Relaxed structures: ThSi2

The amount of La in ThSi2 was varied, by putting it in place of one Th atom in cells of 30 and 12 atoms. In each cell the atoms and the lattice relaxed.

La substituting for Th in ThSi2 (I41/amd), 10% La, relaxed in r2SCAN:
{"group": "I-4", "cell": {"a": 9.249, "c": 14.485}, "sites": [["La", "2d", 0, 0.5, 0.75], ["Si", "4e", 0, 0, 0.0828], ["Si", "4f", 0, 0.5, 0.1665], ["Si", "8g", 0.0998, 0.6997, 0.4171], ["Si", "8g", 0.1001, 0.1981, 0.6662], ["Si", "8g", 0.101, 0.7016, 0.5828], ["Si", "8g", 0.101, 0.198, 0.8338], ["Th", "2b", 0, 0, 0.5], ["Th", "8g", 0.0994, 0.6996, 0.9993], ["Th", "8g", 0.0999, 0.201, 0.2497]]}

La substituting for Th in ThSi2 (I41/amd), 10% La, relaxed in PBEsol:
{"group": "I-4", "cell": {"a": 9.143, "c": 14.405}, "sites": [["La", "2d", 0, 0.5, 0.75], ["Si", "4e", 0, 0, 0.0827], ["Si", "4f", 0, 0.5, 0.1667], ["Si", "8g", 0.0999, 0.6998, 0.4172], ["Si", "8g", 0.1, 0.1984, 0.6666], ["Si", "8g", 0.1007, 0.7013, 0.5828], ["Si", "8g", 0.1008, 0.1985, 0.8334], ["Th", "2b", 0, 0, 0.5], ["Th", "8g", 0.0996, 0.6997, 0.9996], ["Th", "8g", 0.0998, 0.2007, 0.2498]]}

La substituting for Th in ThSi2 (I41/amd), 10% La, relaxed in r2SCAN+SOC:
{"group": "I-4", "cell": {"a": 9.239, "c": 14.483}, "sites": [["La", "2d", 0, 0.5, 0.75], ["Si", "4e", 0, 0, 0.0829], ["Si", "4f", 0, 0.5, 0.1665], ["Si", "8g", 0.0998, 0.6997, 0.4171], ["Si", "8g", 0.1, 0.1981, 0.6662], ["Si", "8g", 0.1011, 0.7017, 0.5829], ["Si", "8g", 0.1011, 0.198, 0.8337], ["Th", "2b", 0, 0, 0.5], ["Th", "8g", 0.0994, 0.6995, 0.9993], ["Th", "8g", 0.0999, 0.201, 0.2497]]}

La substituting for Th in ThSi2 (I41/amd), 25% La, relaxed in r2SCAN:
{"group": "C222", "cell": {"a": 5.924, "b": 14.229, "c": 5.922}, "sites": [["La", "2a", 0, 0, 0], ["Si", "4g", 0, 0.415, 0], ["Si", "4h", 0, 0.0853, 0.5], ["Si", "8l", 0.248, 0.333, 0.7485], ["Th", "2c", 0, 0.5, 0.5], ["Th", "4k", 0.25, 0.25, 0.2488]]}

La substituting for Th in ThSi2 (I41/amd), 25% La, relaxed in PBEsol:
{"group": "C222", "cell": {"a": 5.842, "b": 14.203, "c": 5.84}, "sites": [["La", "2c", 0, 0.5, 0.5], ["Si", "4g", 0, 0.4154, 0], ["Si", "4h", 0, 0.0843, 0.5], ["Si", "8l", 0.2483, 0.1671, 0.7512], ["Th", "2a", 0, 0, 0], ["Th", "4k", 0.25, 0.25, 0.2506]]}

La substituting for Th in ThSi2 (I41/amd), 25% La, relaxed in r2SCAN+SOC:
{"group": "C222", "cell": {"a": 5.914, "b": 14.252, "c": 5.912}, "sites": [["La", "2a", 0, 0, 0], ["Si", "4g", 0, 0.4151, 0], ["Si", "4h", 0, 0.0852, 0.5], ["Si", "8l", 0.248, 0.3329, 0.7484], ["Th", "2c", 0, 0.5, 0.5], ["Th", "4k", 0.25, 0.25, 0.2488]]}
